Relaxed structures: PbCdSn2Te4

In PbCdSn2Te4, one Sn atom in 8 was replaced by Sb or Bi. All runs used one cell of 32 atoms, in which the atoms and the lattice relaxed.

PbCdSn2Te4 (P-1), relaxed in r2SCAN (our DFT code) (doubtful: the cell's symmetry or starting geometry may have kept it from a lower structure):
{"group": "P-1", "cell": {"a": 4.498, "b": 7.722, "c": 7.795, "alpha": 99.04, "beta": 90.04, "gamma": 106.84}, "sites": [["Cd", "1a", 0, 0, 0], ["Pb", "1f", 0.5, 0, 0.5], ["Sn", "2i", 0.2503, 0.4955, 0.7518], ["Te", "2i", 0.1295, 0.2589, 0.3669], ["Te", "2i", 0.3806, 0.7639, 0.1134]]}

PbCdSn2Te4 (P-1), relaxed in PBEsol (our DFT code):
{"group": "P-1", "cell": {"a": 4.448, "b": 7.613, "c": 7.675, "alpha": 98.89, "beta": 90.04, "gamma": 106.87}, "sites": [["Cd", "1a", 0, 0, 0], ["Pb", "1f", 0.5, 0, 0.5], ["Sn", "2i", 0.2485, 0.4918, 0.7511], ["Te", "2i", 0.1297, 0.2593, 0.3662], ["Te", "2i", 0.3806, 0.7645, 0.1129]]}

PbCdSn2Te4 (P-1), relaxed in r2SCAN-L (VASP) (doubtful: the cell's symmetry or starting geometry may have kept it from a lower structure):
{"group": "P-1", "cell": {"a": 4.509, "b": 7.747, "c": 7.823, "alpha": 99.15, "beta": 90.07, "gamma": 106.87}, "sites": [["Cd", "1a", 0, 0, 0], ["Pb", "1f", 0.5, 0, 0.5], ["Sn", "2i", 0.2494, 0.4962, 0.7518], ["Te", "2i", 0.1295, 0.2584, 0.3661], ["Te", "2i", 0.3807, 0.7641, 0.113]]}

PbCdSn2Te4 (P-1), relaxed in HSE06 (our DFT code) (doubtful: the cell's symmetry or starting geometry may have kept it from a lower structure):
{"group": "P-1", "cell": {"a": 4.488, "b": 7.713, "c": 7.768, "alpha": 80.95, "beta": 89.98, "gamma": 73.09}, "sites": [["Cd", "1a", 0, 0, 0], ["Pb", "1f", 0.5, 0, 0.5], ["Sn", "2i", 0.2469, 0.5057, 0.7509], ["Te", "2i", 0.1285, 0.7428, 0.3651], ["Te", "2i", 0.3813, 0.2371, 0.1126]]}

Sb substituting for Sn in PbCdSn2Te4 (P-1), 1 in 8, relaxed in r2SCAN (our DFT code) (doubtful: the cells may differ in a second way, such as a distortion that only some of them made, so their differences needn't come from the stated change):
32
Lattice="-7.5278 -6.7799 -0.0824 -6.172 2.1783 -7.8275 8.719 -2.1612 -7.6716" pbc="T T T"
Cd -4.898 -6.761 -15.435
Te 0.603 -2.397 -14.741
Sn -1.459 -4.443 -13.558
Te -3.542 -6.808 -12.733
Te -3.487 -2.302 -12.715
Pb -5.569 -4.517 -11.705
Pb 1.901 -2.205 -11.58
Te -0.321 -4.479 -10.737
Te -0.251 0.007 -10.725
Sn -2.239 -6.771 -9.682
Sn -9.718 -4.658 -9.736
Sn -2.217 -2.311 -9.72
Te -4.394 -4.388 -8.794
Te -4.352 0.038 -8.784
Te 3.048 -2.143 -8.692
Cd -6.073 -6.673 -7.692
Cd 1.35 -4.473 -7.583
Cd -6.068 -2.283 -7.589
Te -8.169 -4.677 -7.063
Te -0.725 -6.828 -6.97
Te -0.733 -2.445 -6.948
Sb -2.674 -4.367 -5.795
Sn -2.669 0.053 -5.781
Sn 4.763 -2.117 -5.714
Te -4.788 -6.774 -4.988
Te -4.739 -2.33 -4.953
Pb -6.874 -4.533 -3.906
Pb 0.667 -2.183 -3.842
Te -1.607 -4.459 -3.096
Te -1.538 0.01 -2.965
Sn -3.514 -2.321 -1.878
Te -5.661 -4.442 -1.033

Sb substituting for Sn in PbCdSn2Te4 (P-1), 1 in 8, relaxed in PBEsol (our DFT code):
32
Lattice="-7.2982 -6.6327 -0.0582 -6.0126 2.1883 -7.6078 8.5945 -2.2453 -7.5562" pbc="T T T"
Te 0.715 -2.261 -14.318
Sn -1.324 -4.439 -13.308
Te -3.29 -6.703 -12.431
Te -3.289 -2.242 -12.402
Pb -5.356 -4.466 -11.431
Pb 1.929 -2.251 -11.377
Te -0.138 -4.474 -10.406
Te -0.117 -0.034 -10.356
Sn -2.115 -6.691 -9.532
Sn -9.425 -4.499 -9.534
Sn -2.107 -2.278 -9.51
Te -4.107 -4.453 -8.456
Te -4.162 -0.066 -8.466
Te 3.138 -2.267 -8.423
Cd -6.009 -6.65 -7.637
Cd 1.292 -4.459 -7.619
Cd -5.968 -2.232 -7.556
Te -7.863 -4.405 -6.819
Te -0.578 -6.619 -6.733
Te -0.617 -2.29 -6.727
Sb -2.596 -4.399 -5.729
Sn 4.699 -2.223 -5.688
Sn -2.599 0.024 -5.703
Te -4.569 -6.63 -4.876
Te -4.542 -2.23 -4.808
Pb -6.662 -4.438 -3.838
Pb 0.65 -2.22 -3.789
Te -1.456 -4.44 -2.897
Te -1.424 0 -2.792
Sn -3.415 -2.244 -1.881
Te -5.433 -4.426 -0.903
Cd -0.014 -0.001 -0.027

Sb substituting for Sn in PbCdSn2Te4 (P-1), 1 in 8, relaxed in r2SCAN-L (VASP) (doubtful: the cells may differ in a second way, such as a distortion that only some of them made, so their differences needn't come from the stated change):
32
Lattice="-7.5592 -6.8116 -0.0876 -6.1997 2.1851 -7.8681 8.7363 -2.1558 -7.6907" pbc="T T T"
Cd -4.935 -6.773 -15.481
Te 0.584 -2.417 -14.808
Sn -1.481 -4.449 -13.6
Te -3.581 -6.834 -12.784
Te -3.521 -2.314 -12.765
Pb -5.606 -4.53 -11.753
Pb 1.895 -2.206 -11.623
Te -0.351 -4.486 -10.784
Te -0.274 0.017 -10.782
Sn -9.763 -4.703 -9.776
Sn -2.239 -2.325 -9.756
Sn -2.25 -6.813 -9.707
Te -4.439 -4.38 -8.847
Te -4.393 0.06 -8.836
Te 3.02 -2.125 -8.73
Cd -6.08 -6.677 -7.714
Cd 1.352 -4.487 -7.599
Cd -6.087 -2.292 -7.617
Te -8.207 -4.718 -7.107
Te -0.74 -6.873 -7.004
Te -0.75 -2.476 -6.981
Sb -2.68 -4.364 -5.81
Sn -2.675 0.064 -5.807
Sn 4.769 -2.111 -5.723
Te -4.818 -6.802 -5.009
Te -4.766 -2.342 -4.978
Pb -6.898 -4.551 -3.928
Pb 0.67 -2.181 -3.859
Te -1.627 -4.458 -3.122
Te -1.551 0.02 -2.994
Sn -3.536 -2.34 -1.872
Te -5.698 -4.446 -1.052

Sb substituting for Sn in PbCdSn2Te4 (P-1), 1 in 8, relaxed in HSE06 (our DFT code) (doubtful: the cells may differ in a second way, such as a distortion that only some of them made, so their differences needn't come from the stated change):
32
Lattice="-7.5204 -6.7812 -0.0959 -6.1914 2.1919 -7.8672 8.6613 -2.1228 -7.629" pbc="T T T"
Cd -4.94 -6.696 -15.378
Te 0.53 -2.351 -14.772
Sn -1.52 -4.426 -13.566
Te -3.602 -6.764 -12.713
Te -3.541 -2.272 -12.722
Pb -5.62 -4.479 -11.722
Pb 1.83 -2.164 -11.572
Te -0.394 -4.44 -10.764
Te -0.318 0.033 -10.774
Sn -9.758 -4.624 -9.75
Sn -2.29 -6.703 -9.665
Sn -2.246 -2.239 -9.714
Te -4.438 -4.348 -8.824
Te -4.396 0.075 -8.823
Te 2.952 -2.086 -8.684
Cd -6.015 -6.601 -7.637
Cd -6.09 -2.273 -7.58
Cd 1.345 -4.438 -7.517
Te -8.179 -4.692 -7.114
Te -0.765 -6.808 -6.974
Te -0.784 -2.456 -6.959
Sb -2.692 -4.365 -5.811
Sn -2.688 0.036 -5.806
Sn 4.731 -2.124 -5.7
Te -4.801 -6.758 -4.969
Te -4.745 -2.342 -4.973
Pb -6.88 -4.527 -3.91
Pb 0.647 -2.161 -3.828
Te -1.653 -4.432 -3.133
Te -1.578 0.012 -3.018
Sn -3.518 -2.28 -1.889
Te -5.677 -4.447 -1.055

Bi substituting for Sn in PbCdSn2Te4 (P-1), 1 in 8, relaxed in r2SCAN (our DFT code) (doubtful: the cells may differ in a second way, such as a distortion that only some of them made, so their differences needn't come from the stated change):
32
Lattice="-7.4994 -6.7525 -0.0394 -6.1404 2.2094 -7.8279 8.747 -2.1696 -7.7226" pbc="T T T"
Te 0.72 -2.297 -14.585
Sn -1.422 -4.391 -13.7
Te -3.391 -6.759 -12.602
Te -3.349 -2.265 -12.592
Pb -5.528 -4.494 -11.786
Pb 1.92 -2.198 -11.687
Te -0.189 -4.456 -10.626
Te -0.141 0.036 -10.616
Sn -2.213 -6.762 -9.819
Sn -9.672 -4.582 -9.818
Sn -2.156 -2.259 -9.813
Te -4.252 -4.367 -8.576
Te -4.243 0.071 -8.61
Te 3.177 -2.116 -8.544
Cd -6.223 -6.651 -8.009
Cd 1.212 -4.434 -7.991
Cd -6.215 -2.222 -7.927
Te -8.055 -4.611 -6.855
Te -0.602 -6.787 -6.798
Te -0.576 -2.374 -6.787
Bi -2.706 -4.406 -5.914
Sn 4.728 -2.141 -5.88
Sn -2.688 0.071 -5.922
Te -4.693 -6.767 -4.818
Te -4.692 -2.29 -4.824
Pb -6.854 -4.525 -3.956
Pb 0.636 -2.259 -3.877
Te -1.472 -0.003 -2.858
Te -1.488 -4.474 -2.847
Sn -3.513 -2.31 -1.998
Te -5.579 -4.413 -0.82
Cd -0.071 0.011 -0.207

Bi substituting for Sn in PbCdSn2Te4 (P-1), 1 in 8, relaxed in PBEsol (our DFT code):
32
Lattice="-7.3138 -6.6231 -0.0607 -6.038 2.1962 -7.62 8.6241 -2.2573 -7.564" pbc="T T T"
Te 0.721 -2.247 -14.336
Sn -1.325 -4.442 -13.327
Te -3.293 -6.69 -12.447
Te -3.294 -2.235 -12.423
Pb -5.377 -4.456 -11.476
Pb 1.916 -2.231 -11.38
Te -0.129 -4.473 -10.421
Te -0.135 -0.022 -10.387
Sn -2.119 -6.695 -9.56
Sn -9.47 -4.483 -9.535
Sn -2.105 -2.271 -9.537
Te -4.139 -4.457 -8.497
Te -4.17 -0.077 -8.476
Te 3.166 -2.271 -8.441
Cd -6.011 -6.627 -7.659
Cd 1.307 -4.454 -7.645
Cd -5.999 -2.227 -7.553
Te -0.553 -6.627 -6.769
Te -7.891 -4.394 -6.811
Te -0.573 -2.235 -6.754
Bi -2.599 -4.403 -5.741
Sn 4.72 -2.227 -5.695
Sn -2.608 0.022 -5.719
Te -4.596 -6.655 -4.849
Te -4.589 -2.199 -4.798
Pb -6.682 -4.432 -3.844
Pb 0.637 -2.249 -3.786
Te -1.446 -4.45 -2.838
Te -1.436 -0.012 -2.801
Sn -3.425 -2.235 -1.877
Te -5.451 -4.437 -0.896
Cd 0.007 -0.027 -0.046

Bi substituting for Sn in PbCdSn2Te4 (P-1), 1 in 8, relaxed in r2SCAN-L (VASP) (doubtful: the cells may differ in a second way, such as a distortion that only some of them made, so their differences needn't come from the stated change):
32
Lattice="-7.5142 -6.7825 -0.0086 -6.144 2.2458 -7.8953 8.7658 -2.1455 -7.7831" pbc="T T T"
Te 0.731 -2.286 -14.669
Sn -1.416 -4.344 -13.832
Te -3.4 -6.768 -12.65
Te -3.349 -2.253 -12.66
Pb -5.509 -4.469 -11.852
Pb 1.943 -2.172 -11.785
Te -0.194 -4.451 -10.682
Te -0.143 0.071 -10.688
Sn -2.203 -6.75 -9.888
Sn -9.679 -4.558 -9.898
Sn -2.125 -2.218 -9.907
Te -4.259 0.129 -8.656
Te -4.268 -4.33 -8.593
Te 3.16 -2.063 -8.579
Cd -6.216 -6.604 -8.084
Cd 1.227 -4.391 -8.069
Cd -6.216 -2.171 -8.03
Te -8.066 -4.641 -6.86
Te -0.603 -6.813 -6.794
Te -0.575 -2.4 -6.799
Bi -2.694 -4.408 -5.958
Sn 4.745 -2.107 -5.962
Sn -2.691 0.108 -6.002
Te -4.699 -6.802 -4.806
Te -4.702 -2.315 -4.813
Pb -6.854 -4.536 -3.971
Pb 0.65 -2.257 -3.9
Te -1.505 -4.487 -2.855
Te -1.487 -0.008 -2.862
Sn -3.514 -2.303 -2.027
Te -5.613 -4.413 -0.784
Cd -7.578 -6.738 -0.248

Bi substituting for Sn in PbCdSn2Te4 (P-1), 1 in 8, relaxed in HSE06 (our DFT code) (doubtful: the cells may differ in a second way, such as a distortion that only some of them made, so their differences needn't come from the stated change):
32
Lattice="-7.4669 -6.7353 -0.0355 -6.1388 2.2361 -7.848 8.6965 -2.1458 -7.6906" pbc="T T T"
Te 0.689 -2.232 -14.565
Sn -1.446 -4.362 -13.693
Te -3.394 -6.695 -12.56
Te -3.355 -2.216 -12.568
Pb -5.533 -4.432 -11.787
Pb 1.888 -2.15 -11.691
Te -0.212 -4.418 -10.61
Te -0.168 0.063 -10.614
Sn -2.222 -6.674 -9.795
Sn -9.668 -4.5 -9.816
Sn -2.168 -2.182 -9.806
Te -4.243 0.092 -8.6
Te -4.254 -4.346 -8.546
Te 3.133 -2.089 -8.494
Cd -6.221 -6.603 -8.045
Cd 1.184 -4.393 -8.004
Cd -6.229 -2.193 -7.977
Te -0.614 -6.737 -6.763
Te -8.026 -4.578 -6.842
Te -0.6 -2.354 -6.765
Bi -2.711 -4.413 -5.913
Sn 4.701 -2.15 -5.865
Sn -2.696 0.065 -5.939
Te -4.671 -6.735 -4.775
Te -4.664 -2.276 -4.805
Pb -6.825 -4.497 -3.96
Pb 0.621 -2.24 -3.879
Te -1.479 -0.003 -2.859
Te -1.495 -4.454 -2.841
Sn -3.504 -2.254 -2.002
Te -5.569 -4.418 -0.792
Cd -0.076 0.009 -0.246
